Computed properties of Ti2NbPt3 (Amm2)

This crystal was derived from Ti2NbCo3 (Amm2; itself made from Ti by substitution) by replacing Co by Pt.

Method
Structure relaxed by PBEsol in the program VASP. Also run on that structure: r2SCAN (VASP). Relaxed separately: the machine-learned potential PET-OMat-S.

Computing times, on virtual CPUs of a shared Intel Xeon server
Method | k-points | One run
PBEsol (VASP) | 13×9×13 | 1.9 min on 6 CPUs
r2SCAN (VASP) | 13×9×13 | 6.8 min on 8 CPUs
PET-OMat-S | n/a | under 1 s on 1 CPU
One run is the wall time to compute the 6-atom cell from scratch, at fixed geometry with those k-points, plus any analysis of its bands, orbitals and charges, which differs between methods.

The density of states is a broadened average over interpolated bands, and can be 20% or more from the value at the Fermi level itself.

Structure
The crystal is orthorhombic (Amm2). Its primitive cell in JSON:
{"lattice_angstrom": [[0.0, -2.7571, 0.0], [4.6419, 0.0, 0.0], [0.0, 1.3785, 7.3094]], "species": ["Ti", "Ti", "Pt", "Pt", "Pt", "Nb"], "fractional": [[0.877, 0.0, 0.7541], [0.4481, 0.5, 0.8962], [0.221, 0.0, 0.442], [0.7903, 0.5, 0.5806], [0.1121, 0.5, 0.2241], [0.5515, 0.0, 0.1029]]}

Properties
Property | PBEsol | PET-OMat-S | r2SCAN
Formation energy (eV/atom) | −0.521 | −0.512 | n/a
Volume per atom (Å³) | 15.59 | 16.37 | n/a
Density of states at E_F (states/eV per atom) | 0.84 | n/a | 0.73

It has no band gap in PBEsol, and the states at the Fermi level are mainly Ti d and Pt d.

Stability
At 0 K, PET-OMat-S finds it unstable, with imaginary vibration at the zone centre (down to 46i cm⁻¹).